Crystal record: Nb2Ir6AlSi3 (I4mm)

Nb2Ir6AlSi3 was built from MoIr3Al2 (P4/mmm) by replacing Mo by Nb, then replacing 75% of the Al by Si in an ordered pattern.

VASP relaxed the cell in r2SCAN, with PBE PAW potentials (Al, Si, Nb_sv, Ir), a 450 eV cutoff, Gaussian smearing of 0.1 eV. A copy was also relaxed with the machine-learned potential MACE-MPA-0 and GAM (VASP).

Computing times, on virtual CPUs of a shared Intel Xeon server
Method | k-points | One run
r2SCAN (VASP) | 7×7×7 | 4.4 min on 2 CPUs
GAM (VASP) | 7×7×7 | 4.9 min on 1 CPU
MACE-MPA-0 | n/a | under 1 s on 1 CPU
One run is the wall time to compute the 12-atom cell from scratch, at fixed geometry with those k-points, plus any analysis of its bands, orbitals and charges, which differs between methods.

GAM is a nonseparable gradient functional of the Minnesota family, made for molecules, including those with transition metals. The density of states is a broadened average over interpolated bands, and can be 20% or more from the value at the Fermi level itself.

Formation energy (eV/atom): r2SCAN gives −0.680, MACE-MPA-0 gives −0.643, GAM gives −0.876
Volume per atom (Å³): r2SCAN gives 14.01, MACE-MPA-0 gives 14.08, GAM gives 13.89
Bulk modulus (GPa): MACE-MPA-0 gives 276
Density of states within 0.4 eV of E_F (states/eV per atom): r2SCAN gives 0.45, GAM gives 0.54

It has no band gap in r2SCAN, and the states at the Fermi level are mainly Ir d and Nb d.

At 0 K, MACE-MPA-0 finds no imaginary vibration in a supercell of 48 atoms.

The crystal is tetragonal, I4mm (No. 107), with a = 4.061 Å, c = 20.385 Å. Its sites are Si 2a (0, 0, 0.1714), 2a (0, 0, 0.6714), 2a (0, 0, 0.3310); Al 2a (0, 0, 0.8273); Nb 2a (0, 0, 0.9988), 2a (0, 0, 0.4998); Ir 4b (0, 1/2, 0.2479), 4b (0, 1/2, 0.1025), 4b (0, 1/2, 0.3998).